Relaxed structures: Ge3Si3N8

In Ge3Si3N8, one N atom in 16 (site 5 of 8) was replaced by C or O. All runs used one cell of 28 atoms, in which the atoms and the lattice relaxed.

Ge3Si3N8 (Cc), relaxed in PBEsol (VASP):
{"group": "Cc", "cell": {"a": 8.011, "b": 13.782, "c": 5.796, "beta": 90.84}, "sites": [["Ge", "4a", 0.029, 0.4569, 0.3093], ["Ge", "4a", 0.2934, 0.214, 0.8011], ["Ge", "4a", 0.3361, 0.4161, 0.0122], ["N", "4a", 0.0063, 0.3278, 0.3705], ["N", "4a", 0.0066, 0.0055, 0.0078], ["N", "4a", 0.1341, 0.4759, 0.0366], ["N", "4a", 0.1442, 0.1961, 0.0365], ["N", "4a", 0.2139, 0.1673, 0.518], ["N", "4a", 0.3084, 0.0054, 0.7659], ["N", "4a", 0.3399, 0.3374, 0.2726], ["N", "4a", 0.3444, 0.3429, 0.7519], ["Si", "4a", 0.175, 0.254, 0.3027], ["Si", "4a", 0.2088, 0.0403, 0.5076], ["Si", "4a", 0.4601, 0.3711, 0.5111]]}

C substituting for N (site 5 of 8) in Ge3Si3N8 (Cc), 1 in 16, spin-polarized, relaxed in PBEsol (VASP):
28
Lattice="-0.0728 -0.0105 5.8264 4.0345 -6.9518 -0.0378 3.9707 6.9148 -0.0634" pbc="T T T"
Si 3.736 -5.178 -0.024
Ge 6.699 -1.195 0.005
Si 1.677 -0.557 0.015
N 0.062 0.068 0.015
N 5.206 -4.252 0.146
N 1.713 -2.3 0.066
N 5.101 -0.307 0.201
C 6.678 2.13 1.358
N 2.452 -0.092 1.527
N 2.672 4.673 1.559
Si 5.397 -3.444 1.692
Ge 2.278 -2.974 1.713
Ge 4.208 -0.645 1.768
N 4.023 -2.438 2.076
Si 1.634 0.546 2.935
Ge 6.635 1.097 2.91
N 0.018 -0.087 2.976
N 1.66 2.305 2.981
Si 3.614 5.137 2.95
N 5.038 0.233 3.117
N 5.092 4.224 3.066
N 6.7 -2.218 4.315
N 2.416 0.079 4.441
N 2.693 -4.692 4.456
Ge 2.293 2.948 4.625
Si 5.354 3.395 4.584
Ge 4.182 0.576 4.687
N 4.004 2.368 4.992

O substituting for N (site 5 of 8) in Ge3Si3N8 (Cc), 1 in 16, relaxed in PBEsol (VASP):
28
Lattice="-0.0395 -0.0568 5.8402 4.023 -6.918 0.0399 4.0135 6.9129 -0.0948" pbc="T T T"
N 1.683 -2.264 0.067
Ge 6.721 -1.154 0.08
Si 1.651 -0.515 0.052
N 4.051 -6.789 0.158
N 5.207 -4.221 0.22
N 5.095 -0.327 0.237
O 6.669 2.305 1.106
N 2.46 -0.143 1.579
N 2.709 4.662 1.56
Ge 2.314 -2.876 1.707
Si 5.436 -3.436 1.772
Ge 4.24 -0.648 1.818
N 4.042 -2.446 2.127
Ge 6.692 1.067 2.887
Si 3.684 5.073 2.95
Si 1.662 0.512 2.99
N 1.704 2.277 2.989
N 5.142 4.097 3.016
N 0.084 -0.173 3.085
N 5.072 0.192 3.175
N 2.758 4.682 4.367
N 2.733 -4.69 4.482
N 2.437 0.081 4.508
Ge 2.357 2.901 4.64
Si 5.417 3.344 4.584
Ge 4.224 0.53 4.742
N 4.065 2.33 5.02
Si 3.677 -5.143 5.83
